Relaxed structures: NbW2Mo3

Biaxial strain was applied to NbW2Mo3 in the (001) plane. Positive strain is tensile. Indices refer to the conventional cell of the ordered crystal (C2/m). The atoms and the rest of the lattice relaxed, so that the only stress is the imposed one.

NbW2Mo3 (C2/m), -1.6% biaxial strain in the (001) plane, relaxed in LDA (Quantum ESPRESSO):
{"group": "C2/m", "cell": {"a": 9.782, "b": 3.087, "c": 6.336, "beta": 107.88}, "sites": [["Mo", "2c", 0, 0, 0.5], ["Mo", "4i", 0.1681, 0.5, 0.3368], ["Nb", "2a", 0, 0, 0], ["W", "4i", 0.1677, 0.5, 0.8305]]}

NbW2Mo3 (C2/m), -0.8% biaxial strain in the (001) plane, relaxed in LDA (Quantum ESPRESSO):
{"group": "C2/m", "cell": {"a": 9.861, "b": 3.112, "c": 6.309, "beta": 108.26}, "sites": [["Mo", "2c", 0, 0, 0.5], ["Mo", "4i", 0.1682, 0.5, 0.3366], ["Nb", "2a", 0, 0, 0], ["W", "4i", 0.1677, 0.5, 0.8306]]}

NbW2Mo3 (C2/m), +0.8% biaxial strain in the (001) plane, relaxed in LDA (Quantum ESPRESSO):
{"group": "C2/m", "cell": {"a": 10.02, "b": 3.162, "c": 6.258, "beta": 109.06}, "sites": [["Mo", "2c", 0, 0, 0.5], ["Mo", "4i", 0.1686, 0.5, 0.3362], ["Nb", "2a", 0, 0, 0], ["W", "4i", 0.1677, 0.5, 0.8309]]}

NbW2Mo3 (C2/m), +1.6% biaxial strain in the (001) plane, relaxed in LDA (Quantum ESPRESSO):
{"group": "C2/m", "cell": {"a": 10.1, "b": 3.187, "c": 6.234, "beta": 109.48}, "sites": [["Mo", "2c", 0, 0, 0.5], ["Mo", "4i", 0.1688, 0.5, 0.3361], ["Nb", "2a", 0, 0, 0], ["W", "4i", 0.1677, 0.5, 0.8309]]}

NbW2Mo3 (C2/m), +1.6% biaxial strain in the (001) plane, other dimensions held, relaxed in LDA (Quantum ESPRESSO):
{"group": "C2/m", "cell": {"a": 10.1, "b": 3.187, "c": 6.293, "beta": 108.94}, "sites": [["Mo", "2c", 0, 0, 0.5], ["Mo", "4i", 0.1687, 0.5, 0.3363], ["Nb", "2a", 0, 0, 0], ["W", "4i", 0.1679, 0.5, 0.8309]]}
